Relaxed structures: FeCo2Zn

Films of FeCo2Zn with (110) faces were cut to different thicknesses. Each has the bulk's composition, and bare surfaces. The in-plane lattice was held at the bulk's, and all atoms relaxed.

The (110) surface of FeCo2Zn (P4/mmm), 4.0 Å film, spin-polarized, relaxed in PBE (VASP):
8
Lattice="5.7316 0 0 0 4.0363 0 0 0 15.019" pbc="T T F"
Zn 0 2.018 6.18
Fe 2.866 2.018 6.287
Co 1.549 0 6.778
Co 4.182 0 6.778
Co 1.549 2.018 8.241
Co 4.182 2.018 8.241
Fe 2.866 0 8.732
Zn 0 0 8.839

The (110) surface of FeCo2Zn (P4/mmm), 6.1 Å film, spin-polarized, relaxed in PBE (VASP):
12
Lattice="5.7316 0 0 0 4.0363 0 0 0 17.038" pbc="T T F"
Zn 0 2.018 6.323
Fe 2.866 2.018 6.548
Co 1.502 0 6.565
Co 4.23 0 6.565
Zn 0 0 8.519
Fe 2.866 0 8.519
Co 1.502 2.018 8.519
Co 4.23 2.018 8.519
Co 1.502 0 10.473
Co 4.23 0 10.473
Fe 2.866 2.018 10.49
Zn 0 2.018 10.715

The (110) surface of FeCo2Zn (P4/mmm), 8.1 Å film, spin-polarized, relaxed in PBE (VASP):
16
Lattice="5.7316 0 0 0 4.0363 0 0 0 19.057" pbc="T T F"
Zn 0 2.018 6.294
Fe 2.866 2.018 6.481
Co 1.489 0 6.621
Co 4.242 0 6.621
Co 1.517 2.018 8.444
Co 4.215 2.018 8.444
Fe 2.866 0 8.546
Zn 0 0 8.601
Zn 0 2.018 10.456
Fe 2.866 2.018 10.511
Co 1.517 0 10.613
Co 4.215 0 10.613
Co 1.489 2.018 12.436
Co 4.242 2.018 12.436
Fe 2.866 0 12.576
Zn 0 0 12.763
